Relaxed structures: TiTaSi2

In TiTaSi2, one Ti atom in 8 was replaced by Zr, Nb or Hf. All runs used one cell of 32 atoms, in which the atoms and the lattice relaxed.

Zr substituting for Ti in TiTaSi2 (Immm), 1 in 8, relaxed in PBEsol (Quantum ESPRESSO):
{"group": "Fmmm", "cell": {"a": 8.987, "b": 14.258, "c": 14.991}, "sites": [["Si", "16j", 0.25, 0.25, 0.1282], ["Si", "16m", 0, 0.1246, 0.1234], ["Si", "16m", 0, 0.129, 0.3752], ["Si", "16n", 0.2384, 0, 0.1274], ["Ta", "8c", 0, 0.25, 0.25], ["Ta", "8i", 0, 0, 0.253], ["Ta", "16o", 0.2455, 0.1267, 0], ["Ti", "4a", 0, 0, 0], ["Ti", "8h", 0, 0.2496, 0], ["Ti", "16k", 0.25, 0.125, 0.25], ["Zr", "4b", 0, 0, 0.5]]}

Nb substituting for Ti in TiTaSi2 (Immm), 1 in 8, relaxed in PBEsol (Quantum ESPRESSO):
{"group": "Fmmm", "cell": {"a": 8.988, "b": 14.156, "c": 14.977}, "sites": [["Nb", "4b", 0, 0, 0.5], ["Si", "16j", 0.25, 0.25, 0.1274], ["Si", "16m", 0, 0.1248, 0.123], ["Si", "16m", 0, 0.1267, 0.3763], ["Si", "16n", 0.2444, 0, 0.1277], ["Ta", "8c", 0, 0.25, 0.25], ["Ta", "8i", 0, 0, 0.2514], ["Ta", "16o", 0.2485, 0.1253, 0], ["Ti", "4a", 0, 0, 0], ["Ti", "8h", 0, 0.2499, 0], ["Ti", "16k", 0.25, 0.1252, 0.25]]}

Hf substituting for Ti in TiTaSi2 (Immm), 1 in 8, relaxed in PBEsol (Quantum ESPRESSO):
{"group": "Fmmm", "cell": {"a": 8.98, "b": 14.244, "c": 14.991}, "sites": [["Hf", "4b", 0, 0, 0.5], ["Si", "16j", 0.25, 0.25, 0.1281], ["Si", "16m", 0, 0.1246, 0.1233], ["Si", "16m", 0, 0.1284, 0.3754], ["Si", "16n", 0.2398, 0, 0.1273], ["Ta", "8c", 0, 0.25, 0.25], ["Ta", "8i", 0, 0, 0.2525], ["Ta", "16o", 0.2462, 0.1265, 0], ["Ti", "4a", 0, 0, 0], ["Ti", "8h", 0, 0.2497, 0], ["Ti", "16k", 0.25, 0.1249, 0.25]]}
